Relaxed structures: Hf2TiTe6

In Hf2TiTe6, every Te atom was replaced by S or Se. Each began in the structure of Hf2TiTe6, and the atoms and the lattice relaxed within its symmetry.

Hf2TiTe6 (C2/m), relaxed in optB88-vdW (CP2K):
{"group": "C2/m", "cell": {"a": 15.285, "b": 3.946, "c": 9.654, "beta": 108.42}, "sites": [["Hf", "4i", 0.165, 0.5, 0.3298], ["Te", "4i", 0.0228, 0, 0.3024], ["Te", "4i", 0.1364, 0.5, 0.0216], ["Te", "4i", 0.1914, 0.5, 0.6424], ["Ti", "2a", 0, 0, 0]]}

Hf2TiS6 (C2/m), relaxed in r2SCAN+rVV10 (our DFT code):
{"group": "C2/m", "cell": {"a": 13.208, "b": 3.566, "c": 8.495, "beta": 105.66}, "sites": [["Hf", "4i", 0.1659, 0.5, 0.3281], ["S", "4i", 0.0262, 0, 0.2949], ["S", "4i", 0.1311, 0.5, 0.0222], ["S", "4i", 0.194, 0.5, 0.6377], ["Ti", "2a", 0, 0, 0]]}

Hf2TiSe6 (C2/m), relaxed in r2SCAN+rVV10 (our DFT code):
{"group": "C2/m", "cell": {"a": 13.891, "b": 3.693, "c": 8.879, "beta": 106.65}, "sites": [["Hf", "4i", 0.1657, 0.5, 0.3291], ["Se", "4i", 0.0244, 0, 0.2982], ["Se", "4i", 0.1335, 0.5, 0.0214], ["Se", "4i", 0.1922, 0.5, 0.6401], ["Ti", "2a", 0, 0, 0]]}

Hf2TiSe6 (C2/m), relaxed in optB88-vdW (CP2K):
{"group": "C2/m", "cell": {"a": 13.949, "b": 3.703, "c": 8.91, "beta": 106.77}, "sites": [["Hf", "4i", 0.1657, 0.5, 0.3284], ["Se", "4i", 0.0241, 0, 0.2996], ["Se", "4i", 0.1348, 0.5, 0.021], ["Se", "4i", 0.1917, 0.5, 0.6404], ["Ti", "2a", 0, 0, 0]]}
